Relaxed structures: TiCuAl5

In TiCuAl5, one Al atom in 20 (site 4 of 5) was replaced by Zn, Ge or Sn. All runs used one cell of 28 atoms, in which the atoms and the lattice relaxed.

TiCuAl5 (R3m), relaxed in r2SCAN:
{"group": "R3m", "cell": {"a": 2.812, "c": 47.34}, "sites": [["Al", "3a", 0, 0, 0.1431], ["Al", "3a", 0, 0, 0.4275], ["Al", "3a", 0, 0, 0.7122], ["Al", "3a", 0, 0, 0.8591], ["Al", "3a", 0, 0, 0.9965], ["Cu", "3a", 0, 0, 0.2875], ["Ti", "3a", 0, 0, 0.5741]]}

TiCuAl5 (R3m), relaxed in r2SCAN+D3(BJ)-ATM:
{"group": "R3m", "cell": {"a": 2.798, "c": 47.158}, "sites": [["Al", "3a", 0, 0, 0.143], ["Al", "3a", 0, 0, 0.4276], ["Al", "3a", 0, 0, 0.7122], ["Al", "3a", 0, 0, 0.859], ["Al", "3a", 0, 0, 0.9966], ["Cu", "3a", 0, 0, 0.2875], ["Ti", "3a", 0, 0, 0.5741]]}

Zn substituting for Al (site 4 of 5) in TiCuAl5 (R3m), 1 in 20, relaxed in r2SCAN:
{"group": "R3m", "cell": {"a": 5.619, "c": 47.34}, "sites": [["Al", "3a", 0, 0, 0.0723], ["Al", "3a", 0, 0, 0.5035], ["Al", "3a", 0, 0, 0.6409], ["Al", "3a", 0, 0, 0.7879], ["Al", "9b", 0.0005, 0.5003, 0.7877], ["Al", "9b", 0.0005, 0.5003, 0.641], ["Al", "9b", 0.1667, 0.3334, 0.837], ["Al", "9b", 0.1667, 0.3334, 0.4056], ["Al", "9b", 0.1668, 0.3336, 0.69], ["Cu", "3a", 0, 0, 0.2126], ["Cu", "9b", 0.001, 0.5005, 0.2126], ["Ti", "3a", 0, 0, 0.9257], ["Ti", "9b", 0.0011, 0.5006, 0.9261], ["Zn", "3a", 0, 0, 0.3571]]}

Zn substituting for Al (site 4 of 5) in TiCuAl5 (R3m), 1 in 20, relaxed in PBEsol:
{"group": "R3m", "cell": {"a": 5.612, "c": 47.43}, "sites": [["Al", "3a", 0, 0, 0.2118], ["Al", "3a", 0, 0, 0.3598], ["Al", "3a", 0, 0, 0.4958], ["Al", "3a", 0, 0, 0.9277], ["Al", "9b", 0, 0.5, 0.4958], ["Al", "9b", 0.0002, 0.5001, 0.6437], ["Al", "9b", 0.1668, 0.3336, 0.693], ["Al", "9b", 0.1668, 0.3336, 0.5452], ["Al", "9b", 0.1668, 0.3336, 0.2611], ["Cu", "3a", 0, 0, 0.787], ["Cu", "9b", 0.167, 0.3341, 0.1204], ["Ti", "3a", 0, 0, 0.0746], ["Ti", "9b", 0.1671, 0.3342, 0.4075], ["Zn", "3a", 0, 0, 0.6434]]}

Zn substituting for Al (site 4 of 5) in TiCuAl5 (R3m), 1 in 20, relaxed in r2SCAN+D3(BJ)-ATM:
{"group": "R3m", "cell": {"a": 5.59, "c": 47.156}, "sites": [["Al", "3a", 0, 0, 0.0723], ["Al", "3a", 0, 0, 0.5034], ["Al", "3a", 0, 0, 0.641], ["Al", "3a", 0, 0, 0.7879], ["Al", "9b", 0.0005, 0.5002, 0.7877], ["Al", "9b", 0.0005, 0.5003, 0.6411], ["Al", "9b", 0.1667, 0.3334, 0.4056], ["Al", "9b", 0.1667, 0.3334, 0.8369], ["Al", "9b", 0.1668, 0.3336, 0.6901], ["Cu", "3a", 0, 0, 0.2126], ["Cu", "9b", 0.0009, 0.5005, 0.2125], ["Ti", "3a", 0, 0, 0.9257], ["Ti", "9b", 0.0008, 0.5004, 0.9261], ["Zn", "3a", 0, 0, 0.3571]]}

Zn substituting for Al (site 4 of 5) in TiCuAl5 (R3m), 1 in 20, relaxed in HSE06:
{"group": "R3m", "cell": {"a": 5.663, "c": 47.57}, "sites": [["Al", "3a", 0, 0, 0.0721], ["Al", "3a", 0, 0, 0.5036], ["Al", "3a", 0, 0, 0.6401], ["Al", "3a", 0, 0, 0.7879], ["Al", "9b", 0.0004, 0.5002, 0.3565], ["Al", "9b", 0.0005, 0.5003, 0.6407], ["Al", "9b", 0.0007, 0.5003, 0.5035], ["Al", "9b", 0.0008, 0.5004, 0.7876], ["Al", "9b", 0.167, 0.3341, 0.4057], ["Cu", "3a", 0, 0, 0.2125], ["Cu", "9b", 0.1669, 0.3338, 0.5463], ["Ti", "3a", 0, 0, 0.9264], ["Ti", "9b", 0.0088, 0.5044, 0.9266], ["Zn", "3a", 0, 0, 0.3572]]}

Zn substituting for Al (site 4 of 5) in TiCuAl5 (R3m), 1 in 20, relaxed in HSEsol:
{"group": "R3m", "cell": {"a": 5.618, "c": 47.333}, "sites": [["Al", "3a", 0, 0, 0.2119], ["Al", "3a", 0, 0, 0.3602], ["Al", "3a", 0, 0, 0.4959], ["Al", "3a", 0, 0, 0.9279], ["Al", "9b", 0.0004, 0.5002, 0.9277], ["Al", "9b", 0.1668, 0.3335, 0.6929], ["Al", "9b", 0.1668, 0.3336, 0.977], ["Al", "9b", 0.1669, 0.3339, 0.8294], ["Al", "9b", 0.167, 0.3339, 0.5455], ["Cu", "3a", 0, 0, 0.7873], ["Cu", "9b", 0.0004, 0.5002, 0.787], ["Ti", "3a", 0, 0, 0.0739], ["Ti", "9b", 0.1707, 0.3413, 0.4071], ["Zn", "3a", 0, 0, 0.643]]}

Ge substituting for Al (site 4 of 5) in TiCuAl5 (R3m), 1 in 20, relaxed in r2SCAN:
{"group": "R3m", "cell": {"a": 5.63, "c": 47.361}, "sites": [["Al", "3a", 0, 0, 0.212], ["Al", "3a", 0, 0, 0.3589], ["Al", "3a", 0, 0, 0.4966], ["Al", "3a", 0, 0, 0.9276], ["Al", "9b", 0.0001, 0.5001, 0.212], ["Al", "9b", 0.0002, 0.5001, 0.4964], ["Al", "9b", 0.0007, 0.5004, 0.9272], ["Al", "9b", 0.0007, 0.5004, 0.6432], ["Al", "9b", 0.1681, 0.3362, 0.6928], ["Cu", "3a", 0, 0, 0.7873], ["Cu", "9b", 0.1674, 0.3348, 0.1209], ["Ge", "3a", 0, 0, 0.6432], ["Ti", "3a", 0, 0, 0.0746], ["Ti", "9b", 0.003, 0.5015, 0.074]]}

Ge substituting for Al (site 4 of 5) in TiCuAl5 (R3m), 1 in 20, relaxed in PBEsol:
{"group": "R3m", "cell": {"a": 5.631, "c": 47.365}, "sites": [["Al", "3a", 0, 0, 0.2117], ["Al", "3a", 0, 0, 0.3596], ["Al", "3a", 0, 0, 0.496], ["Al", "3a", 0, 0, 0.9277], ["Al", "9b", 0, 0.5, 0.4958], ["Al", "9b", 0.0001, 0.5001, 0.2116], ["Al", "9b", 0.0004, 0.5002, 0.9272], ["Al", "9b", 0.0007, 0.5003, 0.6436], ["Al", "9b", 0.1678, 0.3356, 0.6933], ["Cu", "3a", 0, 0, 0.787], ["Cu", "9b", 0.1672, 0.3343, 0.1206], ["Ge", "3a", 0, 0, 0.6437], ["Ti", "3a", 0, 0, 0.0748], ["Ti", "9b", 0.0023, 0.5012, 0.0744]]}

Ge substituting for Al (site 4 of 5) in TiCuAl5 (R3m), 1 in 20, relaxed in r2SCAN+D3(BJ)-ATM:
{"group": "R3m", "cell": {"a": 5.6, "c": 47.186}, "sites": [["Al", "3a", 0, 0, 0.0723], ["Al", "3a", 0, 0, 0.5033], ["Al", "3a", 0, 0, 0.6412], ["Al", "3a", 0, 0, 0.788], ["Al", "9b", 0.0028, 0.5014, 0.6407], ["Al", "9b", 0.1667, 0.3334, 0.1213], ["Al", "9b", 0.1668, 0.3336, 0.8369], ["Al", "9b", 0.167, 0.334, 0.6902], ["Al", "9b", 0.167, 0.334, 0.4061], ["Cu", "3a", 0, 0, 0.2126], ["Cu", "9b", 0.0013, 0.5007, 0.2124], ["Ge", "3a", 0, 0, 0.3568], ["Ti", "3a", 0, 0, 0.9255], ["Ti", "9b", 0.1678, 0.3357, 0.2593]]}

Ge substituting for Al (site 4 of 5) in TiCuAl5 (R3m), 1 in 20, relaxed in HSE06:
{"group": "R3m", "cell": {"a": 5.669, "c": 47.594}, "sites": [["Al", "3a", 0, 0, 0.2121], ["Al", "3a", 0, 0, 0.3588], ["Al", "3a", 0, 0, 0.4968], ["Al", "3a", 0, 0, 0.9276], ["Al", "9b", 0.0002, 0.5001, 0.4966], ["Al", "9b", 0.0005, 0.5003, 0.9273], ["Al", "9b", 0.0007, 0.5003, 0.2122], ["Al", "9b", 0.0013, 0.5007, 0.6433], ["Al", "9b", 0.1682, 0.3364, 0.6932], ["Cu", "3a", 0, 0, 0.7869], ["Cu", "9b", 0.1675, 0.335, 0.1208], ["Ge", "3a", 0, 0, 0.6433], ["Ti", "3a", 0, 0, 0.0741], ["Ti", "9b", 0.0098, 0.5049, 0.0734]]}

Ge substituting for Al (site 4 of 5) in TiCuAl5 (R3m), 1 in 20, relaxed in HSEsol:
{"group": "R3m", "cell": {"a": 5.626, "c": 47.319}, "sites": [["Al", "3a", 0, 0, 0.0724], ["Al", "3a", 0, 0, 0.5036], ["Al", "3a", 0, 0, 0.6409], ["Al", "3a", 0, 0, 0.788], ["Al", "9b", 0.0029, 0.5015, 0.6399], ["Al", "9b", 0.1668, 0.3336, 0.8372], ["Al", "9b", 0.1669, 0.3337, 0.406], ["Al", "9b", 0.167, 0.334, 0.1213], ["Al", "9b", 0.1673, 0.3346, 0.6899], ["Cu", "3a", 0, 0, 0.2132], ["Cu", "9b", 0.0019, 0.5009, 0.2126], ["Ge", "3a", 0, 0, 0.3566], ["Ti", "3a", 0, 0, 0.9256], ["Ti", "9b", 0.1712, 0.3424, 0.2596]]}

Sn substituting for Al (site 4 of 5) in TiCuAl5 (R3m), 1 in 20, relaxed in r2SCAN:
{"group": "R3m", "cell": {"a": 5.672, "c": 47.663}, "sites": [["Al", "3a", 0, 0, 0.2106], ["Al", "3a", 0, 0, 0.3593], ["Al", "3a", 0, 0, 0.4967], ["Al", "3a", 0, 0, 0.9273], ["Al", "9b", 0.0004, 0.5002, 0.6433], ["Al", "9b", 0.0007, 0.5003, 0.496], ["Al", "9b", 0.0061, 0.503, 0.9253], ["Al", "9b", 0.1674, 0.3349, 0.5447], ["Al", "9b", 0.1705, 0.341, 0.6946], ["Cu", "3a", 0, 0, 0.7874], ["Cu", "9b", 0.1689, 0.3377, 0.1213], ["Sn", "3a", 0, 0, 0.643], ["Ti", "3a", 0, 0, 0.0759], ["Ti", "9b", 0.0066, 0.5033, 0.0747]]}

Sn substituting for Al (site 4 of 5) in TiCuAl5 (R3m), 1 in 20, relaxed in PBEsol:
{"group": "R3m", "cell": {"a": 5.673, "c": 47.691}, "sites": [["Al", "3a", 0, 0, 0.2102], ["Al", "3a", 0, 0, 0.3601], ["Al", "3a", 0, 0, 0.496], ["Al", "3a", 0, 0, 0.9273], ["Al", "9b", 0.0004, 0.5002, 0.6437], ["Al", "9b", 0.0006, 0.5003, 0.4954], ["Al", "9b", 0.0057, 0.5029, 0.9252], ["Al", "9b", 0.1674, 0.3348, 0.5443], ["Al", "9b", 0.1701, 0.3402, 0.6952], ["Cu", "3a", 0, 0, 0.7871], ["Cu", "9b", 0.1687, 0.3374, 0.121], ["Sn", "3a", 0, 0, 0.6433], ["Ti", "3a", 0, 0, 0.0762], ["Ti", "9b", 0.0058, 0.5029, 0.0751]]}

Sn substituting for Al (site 4 of 5) in TiCuAl5 (R3m), 1 in 20, relaxed in r2SCAN+D3(BJ)-ATM:
{"group": "R3m", "cell": {"a": 5.644, "c": 47.468}, "sites": [["Al", "3a", 0, 0, 0.2107], ["Al", "3a", 0, 0, 0.3592], ["Al", "3a", 0, 0, 0.4967], ["Al", "3a", 0, 0, 0.9273], ["Al", "9b", 0.0004, 0.5002, 0.6432], ["Al", "9b", 0.0007, 0.5003, 0.4961], ["Al", "9b", 0.006, 0.503, 0.9254], ["Al", "9b", 0.1674, 0.3348, 0.5448], ["Al", "9b", 0.1704, 0.3409, 0.6944], ["Cu", "3a", 0, 0, 0.7874], ["Cu", "9b", 0.1686, 0.3373, 0.1213], ["Sn", "3a", 0, 0, 0.643], ["Ti", "3a", 0, 0, 0.0758], ["Ti", "9b", 0.0057, 0.5029, 0.0747]]}

Sn substituting for Al (site 4 of 5) in TiCuAl5 (R3m), 1 in 20, relaxed in HSE06:
{"group": "R3m", "cell": {"a": 5.713, "c": 47.878}, "sites": [["Al", "3a", 0, 0, 0.0727], ["Al", "3a", 0, 0, 0.5031], ["Al", "3a", 0, 0, 0.6406], ["Al", "3a", 0, 0, 0.7893], ["Al", "9b", 0.001, 0.5005, 0.7884], ["Al", "9b", 0.0078, 0.5039, 0.6383], ["Al", "9b", 0.167, 0.334, 0.8372], ["Al", "9b", 0.1671, 0.3342, 0.6899], ["Al", "9b", 0.1699, 0.3399, 0.4079], ["Cu", "3a", 0, 0, 0.2129], ["Cu", "9b", 0.0042, 0.5021, 0.2122], ["Sn", "3a", 0, 0, 0.3571], ["Ti", "3a", 0, 0, 0.9246], ["Ti", "9b", 0.172, 0.3439, 0.2592]]}

Sn substituting for Al (site 4 of 5) in TiCuAl5 (R3m), 1 in 20, relaxed in HSEsol:
{"group": "R3m", "cell": {"a": 5.669, "c": 47.623}, "sites": [["Al", "3a", 0, 0, 0.2105], ["Al", "3a", 0, 0, 0.3596], ["Al", "3a", 0, 0, 0.4965], ["Al", "3a", 0, 0, 0.9273], ["Al", "9b", 0.0007, 0.5004, 0.4957], ["Al", "9b", 0.0008, 0.5004, 0.6436], ["Al", "9b", 0.0061, 0.503, 0.9254], ["Al", "9b", 0.1672, 0.3344, 0.5447], ["Al", "9b", 0.1704, 0.3408, 0.6952], ["Cu", "3a", 0, 0, 0.787], ["Cu", "9b", 0.169, 0.3379, 0.1211], ["Sn", "3a", 0, 0, 0.6431], ["Ti", "3a", 0, 0, 0.0757], ["Ti", "9b", 0.0106, 0.5053, 0.0744]]}
